CdSiAs2 (P-4m2)

CdSiAs2 was modelled from CdSnAs2 (P-4m2) by replacing Sn by Si.

How was it computed?
r2SCAN: meta-GGA DFT (VASP), gave the structure
PBEsol: plane-wave DFT (VASP), relaxed for itself

Computing times, on virtual CPUs of a shared AMD EPYC server
Method | k-points | One run
r2SCAN (VASP) | 9×9×6 | 1.8 min on 1 CPU
PBEsol (VASP) | 9×9×6 | 31 s on 1 CPU
HSE06 (VASP) | 8×8×6 | 7.5 min on 6 CPUs
RPA@r2SCAN (VASP) | n/a | 45 min on 16 CPUs
One run is the wall time to compute the 4-atom cell from scratch, at fixed geometry with those k-points, plus any analysis of its bands, orbitals and charges, which differs between methods. HSE06 (VASP) takes its exact exchange from every second k-point along each axis. The RPA's time for a cell covers about twenty starts of its program, on the primitive cell and several k-meshes, which count as one run.

For the thermal conductivity, force constants were fitted to randomly displaced supercells, with k-meshes of their own, for the phonons' Boltzmann equation with three-phonon, four-phonon and isotope scattering. The crystal is perfect, ordered and at its 0 K volume, and conduction and scattering by electrons are left out. With r2SCAN or PBEsol, half of about 90 measured crystals came within a fifth and nine in ten within a factor of 2, not counting the softest and most anharmonic, for which no value is given. Where a gap was too narrow for Born charges, long-range dipole forces are left out, which in tests changed a value by up to about 10%. A learned potential lacks long-range dipole forces, and is typically 10 to 25% from DFT.

What does the calculation predict?
Formation energy (eV/atom): r2SCAN gives −0.104, PBEsol gives −0.004
Volume per atom (Å³): r2SCAN gives 24.05, PBEsol gives 23.88
Mean lattice thermal conductivity at 300 K (W/(m K)): r2SCAN gives 10.4, PBEsol gives 7.7
Bulk modulus (GPa): PBEsol gives 65

It has no band gap in r2SCAN, and the states at the Fermi level are mainly As p. VdW-DF2 in the program VASP disagrees on the volume per atom, giving 27.32 Å³.

What has been measured?
A sample of this composition has been made, with a cell that fits I-42d (quoted by Martinez et al., 2015).

What is known of its stability?
At 0 K, r2SCAN finds no imaginary vibration at the zone centre. The RPA's numerical error is about 5 meV per atom in a crystal with a clear gap and 15 in one without, or at times three times that, so it doesn't resolve smaller differences. In RPA@r2SCAN (VASP), at the r2SCAN geometry, this crystal's formation energy from the elements is −0.067 eV/atom.

Where are the atoms?
data_CdSiAs2
_symmetry_space_group_name_H-M 'P-4m2'
_symmetry_Int_Tables_number 115
_cell_length_a 3.956
_cell_length_b 3.956
_cell_length_c 6.148
_cell_angle_alpha 90
_cell_angle_beta 90
_cell_angle_gamma 90
loop_
_atom_site_label
_atom_site_fract_x
_atom_site_fract_y
_atom_site_fract_z
As1 0 0.5 0.2778
Cd1 0 0 0
Si1 0.5 0.5 0.5